Relaxed structures: CsYbBr3

In CsYbBr3, every Cs atom was replaced by K, Rb or Tl. Each began in the structure of CsYbBr3, and the atoms and the lattice relaxed within its symmetry.

CsYbBr3 (Pm-3m), relaxed in HSE06 (VASP) (doubtful: two programs disagree under PBEsol):
{"group": "Pm-3m", "cell": {"a": 5.692}, "sites": [["Br", "3c", 0, 0.5, 0.5], ["Cs", "1a", 0, 0, 0], ["Yb", "1b", 0.5, 0.5, 0.5]]}

CsYbBr3 (Pm-3m), relaxed in PBEsol (VASP) (doubtful: two programs disagree under PBEsol):
{"group": "Pm-3m", "cell": {"a": 5.587}, "sites": [["Br", "3c", 0, 0.5, 0.5], ["Cs", "1a", 0, 0, 0], ["Yb", "1b", 0.5, 0.5, 0.5]]}

CsYbBr3 (Pm-3m), relaxed in r2SCAN (VASP) (doubtful: two programs disagree under PBEsol):
{"group": "Pm-3m", "cell": {"a": 5.644}, "sites": [["Br", "3c", 0, 0.5, 0.5], ["Cs", "1a", 0, 0, 0], ["Yb", "1b", 0.5, 0.5, 0.5]]}

CsYbBr3 (Pm-3m), relaxed in WC (ABINIT):
{"group": "Pm-3m", "cell": {"a": 5.665}, "sites": [["Br", "3c", 0, 0.5, 0.5], ["Cs", "1a", 0, 0, 0], ["Yb", "1b", 0.5, 0.5, 0.5]]}

CsYbBr3 (Pm-3m), relaxed in r2SCAN+SOC (VASP):
{"group": "Pm-3m", "cell": {"a": 5.645}, "sites": [["Br", "3c", 0, 0.5, 0.5], ["Cs", "1a", 0, 0, 0], ["Yb", "1b", 0.5, 0.5, 0.5]]}

KYbBr3 (Pm-3m), unstable to distortion according to a learned potential, relaxed in PBEsol (VASP):
{"group": "Pm-3m", "cell": {"a": 5.55}, "sites": [["Br", "3c", 0, 0.5, 0.5], ["K", "1a", 0, 0, 0], ["Yb", "1b", 0.5, 0.5, 0.5]]}

KYbBr3 (Pm-3m), unstable to distortion according to a learned potential, relaxed in r2SCAN (VASP):
{"group": "Pm-3m", "cell": {"a": 5.596}, "sites": [["Br", "3c", 0, 0.5, 0.5], ["K", "1a", 0, 0, 0], ["Yb", "1b", 0.5, 0.5, 0.5]]}

KYbBr3 (Pm-3m), unstable to distortion according to a learned potential, relaxed in r2SCAN+SOC (VASP):
{"group": "Pm-3m", "cell": {"a": 5.597}, "sites": [["Br", "3c", 0, 0.5, 0.5], ["K", "1a", 0, 0, 0], ["Yb", "1b", 0.5, 0.5, 0.5]]}

RbYbBr3 (Pm-3m), relaxed in PBEsol (VASP):
{"group": "Pm-3m", "cell": {"a": 5.564}, "sites": [["Br", "3c", 0, 0.5, 0.5], ["Rb", "1a", 0, 0, 0], ["Yb", "1b", 0.5, 0.5, 0.5]]}

RbYbBr3 (Pm-3m), relaxed in r2SCAN (VASP):
{"group": "Pm-3m", "cell": {"a": 5.612}, "sites": [["Br", "3c", 0, 0.5, 0.5], ["Rb", "1a", 0, 0, 0], ["Yb", "1b", 0.5, 0.5, 0.5]]}

RbYbBr3 (Pm-3m), relaxed in r2SCAN+SOC (VASP):
{"group": "Pm-3m", "cell": {"a": 5.613}, "sites": [["Br", "3c", 0, 0.5, 0.5], ["Rb", "1a", 0, 0, 0], ["Yb", "1b", 0.5, 0.5, 0.5]]}

TlYbBr3 (Pm-3m), unstable to distortion according to a learned potential, relaxed in PBEsol (VASP) (doubtful: two programs disagree under PBEsol):
{"group": "Pm-3m", "cell": {"a": 5.513}, "sites": [["Br", "3c", 0, 0.5, 0.5], ["Tl", "1a", 0, 0, 0], ["Yb", "1b", 0.5, 0.5, 0.5]]}

TlYbBr3 (Pm-3m), unstable to distortion according to a learned potential, relaxed in r2SCAN (VASP) (doubtful: two programs disagree under PBEsol):
{"group": "Pm-3m", "cell": {"a": 5.572}, "sites": [["Br", "3c", 0, 0.5, 0.5], ["Tl", "1a", 0, 0, 0], ["Yb", "1b", 0.5, 0.5, 0.5]]}

TlYbBr3 (Pm-3m), unstable to distortion according to a learned potential, relaxed in WC (ABINIT):
{"group": "Pm-3m", "cell": {"a": 5.584}, "sites": [["Br", "3c", 0, 0.5, 0.5], ["Tl", "1a", 0, 0, 0], ["Yb", "1b", 0.5, 0.5, 0.5]]}

TlYbBr3 (Pm-3m), unstable to distortion according to a learned potential, relaxed in r2SCAN+SOC (VASP):
{"group": "Pm-3m", "cell": {"a": 5.571}, "sites": [["Br", "3c", 0, 0.5, 0.5], ["Tl", "1a", 0, 0, 0], ["Yb", "1b", 0.5, 0.5, 0.5]]}

TlYbBr3 (Pm-3m), held on the lattice of CsYbBr3, relaxed in HSE06 (VASP):
{"group": "Pm-3m", "cell": {"a": 5.692}, "sites": [["Br", "3c", 0, 0.5, 0.5], ["Tl", "1a", 0, 0, 0], ["Yb", "1b", 0.5, 0.5, 0.5]]}

TlYbBr3 (Pm-3m), held on the lattice of CsYbBr3, relaxed in PBEsol (VASP):
{"group": "Pm-3m", "cell": {"a": 5.587}, "sites": [["Br", "3c", 0, 0.5, 0.5], ["Tl", "1a", 0, 0, 0], ["Yb", "1b", 0.5, 0.5, 0.5]]}

TlYbBr3 (Pm-3m), held on the lattice of CsYbBr3, relaxed in r2SCAN (VASP):
{"group": "Pm-3m", "cell": {"a": 5.645}, "sites": [["Br", "3c", 0, 0.5, 0.5], ["Tl", "1a", 0, 0, 0], ["Yb", "1b", 0.5, 0.5, 0.5]]}

TlYbBr3 (Pm-3m), held on the lattice of CsYbBr3, relaxed in r2SCAN+SOC (VASP):
{"group": "Pm-3m", "cell": {"a": 5.645}, "sites": [["Br", "3c", 0, 0.5, 0.5], ["Tl", "1a", 0, 0, 0], ["Yb", "1b", 0.5, 0.5, 0.5]]}
